Monoclinic AgCuIn2Se2S2 from first principles

This crystal was derived from AgCuIn2Se4 (I-4; itself made from CuInSe2 by substitution) by making a 1 + 1 superlattice of Se and S (001) planes.

Quantum ESPRESSO relaxed the cell in PBE, with GBRV 1.5 ultrasoft PBE pseudopotentials, cutoffs of 50 Ry for the orbitals and 400 Ry for the density, and Gaussian smearing of 0.02 eV. That geometry also served for the hybrid HSE06 (VASP). A copy was also relaxed with the machine-learned potential PET-OMat-S and LDA (GPAW).

Computing times, on virtual CPUs of a shared server
Method | k-points | One run
PBE (Quantum ESPRESSO) | 5×5×5 | 3.8 min on 8 CPUs
LDA (GPAW) | 5×5×5 | not given
revTPSS (VASP) | 5×5×5 | not given
HSE06 (VASP) | 3×3×3 | not given
PET-OMat-S | n/a | under 1 s on 1 CPU
One run is the wall time to compute the 8-atom cell from scratch, at fixed geometry with those k-points, plus any analysis of its bands, orbitals and charges, which differs between methods.

The formation energy's elemental references include the S8 molecule.

Property | PBE | HSE06 | PET-OMat-S | LDA
Band gap (eV) | 0.02 | 0.91 | n/a | 0.00
Formation energy (eV/atom) | −0.441 | n/a | −0.443 | −0.459
Volume per atom (Å³) | 25.18 | n/a | 25.16 | 23.05
Bulk modulus (GPa) | n/a | n/a | 53 | n/a

The PBE gap is so narrow that the bands may be crossed or inverted.

At 0 K, PET-OMat-S finds no imaginary vibration in a supercell of 64 atoms.

The crystal is monoclinic (C2). Its primitive cell in fractional coordinates:
a, b, c = 5.871, 5.833, 7.209 Å; α, β, γ = 65.8°, 114.37°, 90.76°
Cu 0.0153 0.9847 0.0306
S 0.8724 0.6493 0.2363
S 0.3639 0.1144 0.2363
Se 0.6486 0.3453 0.7656
Se 0.1169 0.8891 0.7656
Ag 0.2354 0.2646 0.4708
In 0.5005 0.4995 0.0011
In 0.7469 0.7531 0.4938

In has 2 S at 2.53 to 2.55 and 2 Se at 2.63 Å; Cu has 2 S at 2.31 and 2 Se at 2.48 Å; Ag has 2 S at 2.55 and 2 Se at 2.68 Å.